Relaxed structures: InGa3PSb3

In InGa3PSb3, every P atom was replaced by N or As. Each began in the structure of InGa3PSb3, and the atoms and the lattice relaxed within its symmetry.

InGa3PSb3 (P3m1), relaxed in HISS (our DFT code):
{"group": "P3m1", "cell": {"a": 4.252, "c": 14.105}, "sites": [["Ga", "1b", "1/3", "2/3", 0.0211], ["Ga", "1b", "1/3", "2/3", 0.4891], ["Ga", "1c", "2/3", "1/3", 0.2369], ["In", "1c", "2/3", "1/3", 0.7576], ["P", "1b", "1/3", "2/3", 0.1893], ["Sb", "1b", "1/3", "2/3", 0.6754], ["Sb", "1c", "2/3", "1/3", 0.425], ["Sb", "1c", "2/3", "1/3", 0.9553]]}

InGa3PSb3 (P3m1), relaxed in LDA (CP2K):
{"group": "P3m1", "cell": {"a": 4.226, "c": 14.022}, "sites": [["Ga", "1b", "1/3", "2/3", 0.0223], ["Ga", "1b", "1/3", "2/3", 0.4879], ["Ga", "1c", "2/3", "1/3", 0.2347], ["In", "1c", "2/3", "1/3", 0.7593], ["P", "1b", "1/3", "2/3", 0.1906], ["Sb", "1b", "1/3", "2/3", 0.6747], ["Sb", "1c", "2/3", "1/3", 0.4237], ["Sb", "1c", "2/3", "1/3", 0.9567]]}

InGa3NSb3 (P3m1), unstable to distortion according to a learned potential, relaxed in GAM (VASP):
{"group": "P3m1", "cell": {"a": 4.312, "c": 14.181}, "sites": [["Ga", "1b", "1/3", "2/3", 0.0457], ["Ga", "1b", "1/3", "2/3", 0.4812], ["Ga", "1c", "2/3", "1/3", 0.2177], ["In", "1c", "2/3", "1/3", 0.7653], ["N", "1b", "1/3", "2/3", 0.1838], ["Sb", "1b", "1/3", "2/3", 0.6745], ["Sb", "1c", "2/3", "1/3", 0.4136], ["Sb", "1c", "2/3", "1/3", 0.9679]]}

InGa3NSb3 (P3m1), unstable to distortion according to a learned potential, relaxed in HISS (our DFT code):
{"group": "P3m1", "cell": {"a": 4.131, "c": 13.67}, "sites": [["Ga", "1b", "1/3", "2/3", 0.0462], ["Ga", "1b", "1/3", "2/3", 0.4807], ["Ga", "1c", "2/3", "1/3", 0.2175], ["In", "1c", "2/3", "1/3", 0.7668], ["N", "1b", "1/3", "2/3", 0.1861], ["Sb", "1b", "1/3", "2/3", 0.6727], ["Sb", "1c", "2/3", "1/3", 0.4114], ["Sb", "1c", "2/3", "1/3", 0.9684]]}

InGa3NSb3 (P3m1), unstable to distortion according to a learned potential, relaxed in LDA (CP2K):
{"group": "P3m1", "cell": {"a": 4.094, "c": 13.712}, "sites": [["Ga", "1b", "1/3", "2/3", 0.0474], ["Ga", "1b", "1/3", "2/3", 0.4804], ["Ga", "1c", "2/3", "1/3", 0.2158], ["In", "1c", "2/3", "1/3", 0.7684], ["N", "1b", "1/3", "2/3", 0.1872], ["Sb", "1b", "1/3", "2/3", 0.6715], ["Sb", "1c", "2/3", "1/3", 0.4103], ["Sb", "1c", "2/3", "1/3", 0.9688]]}

InGa3AsSb3 (P3m1), relaxed in GAM (VASP):
{"group": "P3m1", "cell": {"a": 4.456, "c": 14.726}, "sites": [["As", "1b", "1/3", "2/3", 0.189], ["Ga", "1b", "1/3", "2/3", 0.0155], ["Ga", "1b", "1/3", "2/3", 0.491], ["Ga", "1c", "2/3", "1/3", 0.2411], ["In", "1c", "2/3", "1/3", 0.7551], ["Sb", "1b", "1/3", "2/3", 0.6771], ["Sb", "1c", "2/3", "1/3", 0.4286], ["Sb", "1c", "2/3", "1/3", 0.9524]]}

InGa3AsSb3 (P3m1), relaxed in HISS (our DFT code):
{"group": "P3m1", "cell": {"a": 4.29, "c": 14.207}, "sites": [["As", "1b", "1/3", "2/3", 0.1897], ["Ga", "1b", "1/3", "2/3", 0.016], ["Ga", "1b", "1/3", "2/3", 0.4907], ["Ga", "1c", "2/3", "1/3", 0.2411], ["In", "1c", "2/3", "1/3", 0.7557], ["Sb", "1b", "1/3", "2/3", 0.676], ["Sb", "1c", "2/3", "1/3", 0.4281], ["Sb", "1c", "2/3", "1/3", 0.9526]]}

InGa3AsSb3 (P3m1), held on the lattice of InGa3PSb3, relaxed in GAM (VASP):
{"group": "P3m1", "cell": {"a": 4.399, "c": 14.556}, "sites": [["As", "1b", "1/3", "2/3", 0.1894], ["Ga", "1b", "1/3", "2/3", 0.0156], ["Ga", "1b", "1/3", "2/3", 0.4908], ["Ga", "1c", "2/3", "1/3", 0.241], ["In", "1c", "2/3", "1/3", 0.7556], ["Sb", "1b", "1/3", "2/3", 0.6766], ["Sb", "1c", "2/3", "1/3", 0.4283], ["Sb", "1c", "2/3", "1/3", 0.9525]]}

InGa3AsSb3 (P3m1), held on the lattice of InGa3PSb3, relaxed in HISS (our DFT code):
{"group": "P3m1", "cell": {"a": 4.253, "c": 14.101}, "sites": [["As", "1b", "1/3", "2/3", 0.1899], ["Ga", "1b", "1/3", "2/3", 0.0163], ["Ga", "1b", "1/3", "2/3", 0.4905], ["Ga", "1c", "2/3", "1/3", 0.2409], ["In", "1c", "2/3", "1/3", 0.7561], ["Sb", "1b", "1/3", "2/3", 0.6756], ["Sb", "1c", "2/3", "1/3", 0.4278], ["Sb", "1c", "2/3", "1/3", 0.9527]]}

InGa3AsSb3 (P3m1), held on the lattice of InGa3PSb3, relaxed in LDA (CP2K):
{"group": "P3m1", "cell": {"a": 4.226, "c": 14.019}, "sites": [["As", "1b", "1/3", "2/3", 0.1907], ["Ga", "1b", "1/3", "2/3", 0.0167], ["Ga", "1b", "1/3", "2/3", 0.4898], ["Ga", "1c", "2/3", "1/3", 0.24], ["In", "1c", "2/3", "1/3", 0.757], ["Sb", "1b", "1/3", "2/3", 0.6751], ["Sb", "1c", "2/3", "1/3", 0.4272], ["Sb", "1c", "2/3", "1/3", 0.9534]]}
